Crystal record: Y2RuCuGa4 (Amm2)

Y2RuCuGa4 was built from Y2RuPtGa4 (Amm2) by replacing Pt by Cu.

How was it computed?
The geometry is from r2SCAN (our DFT code, 500 eV cutoff) under symmetry constraints. Values from the hybrid HSE06 (our DFT code), PBEsol (our DFT code) and the machine-learned potential PET-OMat-S follow a separate relaxation.

Computing times, on virtual CPUs of a shared AMD EPYC server
Method | k-points | One run
r2SCAN (our DFT code) | 6×9×9 | 2.1 min on 1 CPU
r2SCAN (VASP) | 6×9×9 | not given
PBEsol (our DFT code) | 6×9×9 | 90 s on 1 CPU
r2SCAN (our DFT code, second run) | 6×9×9 | 74 s on 1 CPU
HSE06 (our DFT code) | 5×7×7 | 2.1 min on 6 CPUs
HSE03+SOC (our DFT code) | 5×7×7 | 3.5 min on 16 CPUs
PET-OMat-S | n/a | under 1 s on 1 CPU
One run is the wall time to compute the 8-atom cell from scratch, at fixed geometry with those k-points, plus any analysis of its bands, orbitals and charges, which differs between methods.

HSE06 tends to make a metal's bands too wide and its moments too large, so a GGA is often nearer to measurement. The density of states is a broadened average over interpolated bands, and can be 20% or more from the value at the Fermi level itself.

Where are the atoms?
{"space_group": "Amm2 (No. 38)", "abc_angstrom": [6.767, 4.147, 10.254], "angles": [90, 90, 90], "sites": [["Ga", "4c", 0.1989, 0, 0.7183], ["Ga", "4c", 0.3101, 0, 0.4369], ["Y", "2a", 0, 0, 0.0047], ["Y", "2b", 0.5, 0, 0.1519], ["Ru", "2a", 0, 0, 0.2878], ["Cu", "2b", 0.5, 0, 0.8667]]}

What does the calculation predict?
Property | Method and value
Formation energy (eV/atom) | r2SCAN gives −0.609, HSE06 gives −0.638, PBEsol gives −0.582, PET-OMat-S gives −0.553
Volume per atom (Å³) | r2SCAN gives 17.99, HSE06 gives 18.12, PBEsol gives 17.53, PET-OMat-S gives 18.24
Bulk modulus (GPa) | PBEsol gives 102, PET-OMat-S gives 89
Density of states at E_F (states/eV per atom) | r2SCAN gives 0.52, HSE06 gives 0.42, PBEsol gives 0.60
Shear modulus (GPa) | PBEsol gives 45, PET-OMat-S gives 42
Debye temperature from elasticity (K) | PBEsol gives 315, PET-OMat-S gives 306

It has no band gap in r2SCAN. It has none in HSE06 or HSE03+SOC either.

What is known of its stability?
At 0 K, PBEsol finds an imaginary vibration in a supercell of 144 atoms, which may only come from too few k-points.